Relaxed structures: Rb3RhF6

One point defect at a time was put into Rb3RhF6: F vacancy (site 1 of 3); Rb vacancy (6-fold site). The perfect cell has 30 atoms. Its lattice was held, and the atoms relaxed.

Rb3RhF6 (P-1), relaxed in PBEsol:
{"group": "P-1", "cell": {"a": 6.169, "b": 6.308, "c": 6.347, "alpha": 63.07, "beta": 62.77, "gamma": 62.39}, "sites": [["F", "2i", 0.2201, 0.3488, 0.6844], ["F", "2i", 0.2726, 0.7872, 0.6355], ["F", "2i", 0.3739, 0.6843, 0.2073], ["Rb", "1a", 0, 0, 0], ["Rb", "2i", 0.2513, 0.2579, 0.2676], ["Rh", "1h", 0.5, 0.5, 0.5]]}

A neutral F vacancy (site 1 of 3) in Rb3RhF6 (P-1), 30-atom cell, spin-polarized, relaxed in PBEsol:
29
Lattice="-0.0504 3.9127 -5.3384 0.2879 -7.3754 -5.2933 -9.0838 -5.6256 0.0908" pbc="T T T"
Rb -5.847 -7.33 -9.2
F -2.081 -3.935 -9.168
Rh -3.037 -5.302 -8.033
Rh -8.872 -5.425 -7.84
F -1.204 -6.365 -7.299
F -0.997 -1.141 -7.118
F -4.077 -6.647 -6.956
F -7.335 -6.326 -6.975
Rb -0.08 -3.835 -6.815
F -3.018 -4.018 -6.461
F -5.779 -9.737 -6.44
Rb -6.011 -3.656 -6.366
F 0.021 1.381 -6.344
Rb 0.178 -7.392 -5.287
Rb -2.851 -1.576 -5.266
Rb -5.76 -7.483 -5.145
F -3.446 0.856 -4.333
F -8.65 -10.513 -4.103
Rb -2.78 -5.193 -3.955
F -5.883 -5.093 -4.01
Rb -8.788 -5.524 -3.767
F -4.858 -2.516 -3.703
F -1.276 -2.78 -3.453
F -7.604 -2.913 -3.428
F -7.579 -8.014 -3.301
Rh -5.985 -3.714 -2.581
F -4.365 -4.493 -1.776
F -7.087 -4.93 -1.46
Rb -3.058 -1.786 -1.428

A neutral F vacancy (site 1 of 3) in Rb3RhF6 (P-1), 30-atom cell, spin-polarized, relaxed in r2SCAN:
29
Lattice="-0.0537 3.945 -5.3469 0.2959 -7.4112 -5.2833 -9.1126 -5.6514 0.1006" pbc="T T T"
F -2.407 -3.89 -9.375
Rb -5.927 -7.471 -9.033
Rh -3.09 -5.289 -8.059
Rh -8.858 -5.469 -7.795
F -1.11 -6.265 -7.503
F -1.061 -1.071 -7.106
F -3.944 -6.678 -6.859
F -7.419 -6.419 -6.788
Rb 0.1 -3.813 -6.754
F -5.9 -9.673 -6.553
F -2.944 -3.973 -6.5
F 0.024 1.44 -6.368
Rb -6.082 -3.568 -6.259
Rb 0.028 -7.404 -5.32
Rb -2.849 -1.537 -5.23
Rb -5.509 -7.609 -4.978
F -3.663 0.889 -4.354
F -8.622 -10.657 -4.002
F -5.871 -5.173 -3.95
Rb -2.847 -5.131 -3.954
Rb -8.728 -5.665 -3.859
F -4.801 -2.605 -3.702
F -7.577 -2.91 -3.597
F -1.145 -2.787 -3.524
F -7.457 -8.181 -3.242
Rh -6.039 -3.72 -2.596
F -4.484 -4.505 -1.665
F -7.233 -4.856 -1.48
Rb -3.041 -1.859 -1.432

A neutral Rb vacancy (6-fold site) in Rb3RhF6 (P-1), 30-atom cell, spin-polarized, relaxed in PBEsol:
{"group": "P-1", "cell": {"a": 6.619, "b": 9.083, "c": 10.673, "alpha": 112.94, "beta": 107.95, "gamma": 90.59}, "sites": [["F", "2i", 0.0207, 0.8095, 0.5255], ["F", "2i", 0.0569, 0.3896, 0.8191], ["F", "2i", 0.1431, 0.7039, 0.0261], ["F", "2i", 0.207, 0.8968, 0.8152], ["F", "2i", 0.2624, 0.6039, 0.6195], ["F", "2i", 0.2762, 0.4551, 0.1056], ["F", "2i", 0.3691, 0.058, 0.6846], ["F", "2i", 0.3907, 0.1433, 0.2184], ["F", "2i", 0.4246, 0.7678, 0.4896], ["Rb", "2i", 0.1234, 0.3826, 0.3009], ["Rb", "2i", 0.1774, 0.932, 0.3241], ["Rb", "2i", 0.355, 0.3528, 0.6886], ["Rb", "2i", 0.4765, 0.1948, 0.9927], ["Rh", "1c", 0, 0.5, 0], ["Rh", "2i", 0.3154, 0.8309, 0.6517]]}
